Relaxed structures: Mo2O3

In Mo2O3, a fraction x of the Mo atoms was replaced by W. Every composition used one cell of 10 atoms with 4 of these sites, and the atoms and the lattice relaxed.

Mo2O3 (R-3c), relaxed in vdW-DF3-opt1 (Quantum ESPRESSO):
{"group": "R-3c", "cell": {"a": 4.643, "c": 16.714}, "sites": [["Mo", "12c", 0, 0, 0.1633], ["O", "18e", 0, 0.3339, 0.75]]}

Mo2O3 (R-3c), relaxed in HSEsol+SOC (our DFT code):
{"group": "R-3c", "cell": {"a": 4.583, "c": 16.576}, "sites": [["Mo", "12c", 0, 0, 0.1636], ["O", "18e", 0, 0.3347, 0.75]]}

Mo3WO6 (R3), relaxed in HSE06 (our DFT code):
{"group": "R3", "cell": {"a": 4.611, "c": 16.772}, "sites": [["Mo", "3a", 0, 0, 0.1638], ["Mo", "3a", 0, 0, 0.3364], ["Mo", "3a", 0, 0, 0.8366], ["O", "9b", 0.0016, 0.3377, 0.4166], ["O", "9b", 0.0022, 0.672, 0.5833], ["W", "3a", 0, 0, 0.6634]]}

MoWO3 (R3c), relaxed in r2SCAN (our DFT code):
{"group": "R3c", "cell": {"a": 4.625, "c": 17.018}, "sites": [["Mo", "6a", 0, 0, 0.1631], ["O", "18b", 0.0015, 0.3394, 0.0835], ["W", "6a", 0, 0, 0.3365]]}

MoWO3 (R3c), relaxed in vdW-DF3-opt1 (Quantum ESPRESSO):
{"group": "R3c", "cell": {"a": 4.629, "c": 16.948}, "sites": [["Mo", "6a", 0, 0, 0.1631], ["O", "18b", 0.0016, 0.3384, 0.0835], ["W", "6a", 0, 0, 0.3365]]}

MoWO3 (R3c), relaxed in HSE06 (our DFT code):
{"group": "R3c", "cell": {"a": 4.605, "c": 16.891}, "sites": [["Mo", "6a", 0, 0, 0.3366], ["O", "18b", 0.0059, 0.3358, 0.2499], ["W", "6a", 0, 0, 0.1637]]}

MoWO3 (R3c), relaxed in HSEsol+SOC (our DFT code):
{"group": "R3c", "cell": {"a": 4.576, "c": 16.792}, "sites": [["Mo", "6a", 0, 0, 0.3365], ["O", "18b", 0.0056, 0.3359, 0.2499], ["W", "6a", 0, 0, 0.1638]]}

MoW3O6 (R3), relaxed in r2SCAN (our DFT code):
{"group": "R3", "cell": {"a": 4.615, "c": 17.147}, "sites": [["Mo", "3a", 0, 0, 0.3367], ["O", "9b", 0.0002, 0.669, 0.5834], ["O", "9b", 0.0034, 0.3407, 0.4165], ["W", "3a", 0, 0, 0.1636], ["W", "3a", 0, 0, 0.6633], ["W", "3a", 0, 0, 0.8369]]}

MoW3O6 (R3), relaxed in HSE06 (our DFT code):
{"group": "R3", "cell": {"a": 4.599, "c": 17.02}, "sites": [["Mo", "3a", 0, 0, 0.6636], ["O", "9b", 0.003, 0.668, 0.0832], ["O", "9b", 0.0063, 0.336, 0.9169], ["W", "3a", 0, 0, 0.1633], ["W", "3a", 0, 0, 0.3365], ["W", "3a", 0, 0, 0.8363]]}

W2O3 (R-3c), relaxed in r2SCAN (our DFT code):
{"group": "R-3c", "cell": {"a": 4.603, "c": 17.281}, "sites": [["O", "18e", 0, 0.3303, 0.75], ["W", "12c", 0, 0, 0.1633]]}

W2O3 (R-3c), relaxed in vdW-DF3-opt1 (Quantum ESPRESSO):
{"group": "R-3c", "cell": {"a": 4.61, "c": 17.225}, "sites": [["O", "18e", 0, 0.3308, 0.75], ["W", "12c", 0, 0, 0.1633]]}

W2O3 (R-3c), relaxed in HSE06 (our DFT code):
{"group": "R-3c", "cell": {"a": 4.591, "c": 17.16}, "sites": [["O", "18e", 0, 0.3312, 0.75], ["W", "12c", 0, 0, 0.1635]]}

W2O3 (R-3c), relaxed in HSEsol+SOC (our DFT code):
{"group": "R-3c", "cell": {"a": 4.564, "c": 17.049}, "sites": [["O", "18e", 0, 0.3314, 0.25], ["W", "12c", 0, 0, 0.1636]]}
